Relaxed structures: LaScO3

In LaScO3, every Sc atom was replaced by Al, Y or Lu. Each began in the structure of LaScO3, and the atoms and the lattice relaxed within its symmetry.

LaAlO3 (P3m1), held on the lattice of LaScO3, relaxed in PBE (Quantum ESPRESSO):
{"group": "P3m1", "cell": {"a": 3.706, "c": 5.943}, "sites": [["Al", "1a", 0, 0, 0.3113], ["La", "1b", "1/3", "2/3", 0.8114], ["O", "1a", 0, 0, 0.6066], ["O", "1b", "1/3", "2/3", 0.2879], ["O", "1c", "2/3", "1/3", 0.9828]]}
